Relaxed structures: CaGeO3

Films of CaGeO3 with (001) faces were cut to different thicknesses. Each has the bulk's composition, and bare surfaces. The in-plane lattice was held at the bulk's, and all atoms relaxed.

CaGeO3 (Pnma), relaxed in PBEsol:
{"group": "Pnma", "cell": {"a": 5.304, "b": 7.454, "c": 5.26}, "sites": [["Ca", "4c", 0.0408, 0.25, 0.4913], ["Ge", "4a", 0, 0, 0], ["O", "4c", 0.0151, 0.75, 0.0737], ["O", "8d", 0.2117, 0.5384, 0.7104]]}

The (001) surface of CaGeO3 (Pnma), 5.3 Å film, relaxed in PBEsol:
20
Lattice="5.3044 0 0 0 7.4537 0 0 0 17.8431" pbc="T T F"
O 1.265 3.916 6.699
O 1.265 7.265 6.699
Ca 0.218 1.863 7.02
Ca 5.159 5.59 7.296
O 2.357 1.863 7.737
Ge 2.432 0.007 7.997
Ge 2.432 3.719 7.997
O 4.283 0.175 8.154
O 4.283 3.552 8.154
O 2.827 5.59 8.234
O 0.174 5.59 9.61
O 1.631 0.175 9.689
O 1.631 3.552 9.689
Ge 5.085 0.007 9.846
Ge 5.085 3.719 9.846
O 5.009 1.863 10.106
Ca 2.507 5.59 10.547
Ca 2.871 1.863 10.823
O 3.917 3.916 11.144
O 3.917 7.265 11.144

The (001) surface of CaGeO3 (Pnma), 7.9 Å film, relaxed in PBEsol:
30
Lattice="5.3044 0 0 0 7.4537 0 0 0 20.4729" pbc="T T F"
O 1.129 3.839 6.643
O 1.129 7.342 6.643
O 2.82 1.863 7.146
Ca 0.025 1.863 7.172
Ca 5.252 5.59 7.477
Ge 2.507 0.068 7.723
Ge 2.507 3.659 7.723
O 2.915 5.59 7.839
O 4.23 0.27 8.582
O 4.23 3.457 8.582
O 1.598 0.275 9.308
O 1.598 3.452 9.308
O 0.146 5.59 9.804
Ge 0 0 10.236
Ge 0 3.727 10.236
Ca 2.426 5.59 10.192
Ca 2.878 1.863 10.281
O 5.158 1.863 10.668
O 3.707 4.002 11.165
O 3.707 7.178 11.165
O 1.074 3.997 11.89
O 1.074 7.184 11.89
O 2.389 1.863 12.633
Ge 2.798 3.795 12.75
Ge 2.798 7.386 12.75
Ca 0.053 1.863 12.996
O 2.485 5.59 13.327
Ca 5.279 5.59 13.3
O 4.175 0.112 13.83
O 4.175 3.615 13.83

The (001) surface of CaGeO3 (Pnma), 10.5 Å film, relaxed in PBEsol:
40
Lattice="5.3044 0 0 0 7.4537 0 0 0 23.1027" pbc="T T F"
O 1.095 3.837 6.634
O 1.095 7.344 6.634
O 2.8 1.863 7.148
Ca 5.3 1.863 7.162
Ca 5.231 5.59 7.476
Ge 2.473 0.058 7.718
Ge 2.473 3.669 7.718
O 2.902 5.59 7.827
O 4.204 0.27 8.589
O 4.204 3.457 8.589
O 1.592 0.254 9.301
O 1.592 3.473 9.301
O 0.116 5.59 9.808
Ge 5.268 0 10.204
Ge 5.268 3.727 10.204
Ca 2.898 1.863 10.25
Ca 2.443 5.59 10.271
O 5.187 1.863 10.605
O 3.756 4.013 11.292
O 3.756 7.168 11.292
O 1.104 4.013 11.811
O 1.104 7.168 11.811
O 2.535 1.863 12.498
Ca 5.095 5.59 12.831
Ge 2.615 0 12.899
Ca 0.246 1.863 12.852
Ge 2.615 3.727 12.899
O 2.768 5.59 13.295
O 4.244 0.254 13.801
O 4.244 3.473 13.801
O 1.552 0.27 14.514
O 1.552 3.457 14.514
O 0.249 5.59 15.275
Ge 5.125 0.058 15.385
Ge 5.125 3.669 15.385
Ca 2.579 5.59 15.627
Ca 2.648 1.863 15.94
O 0.148 1.863 15.955
O 3.747 3.837 16.469
O 3.747 7.344 16.469
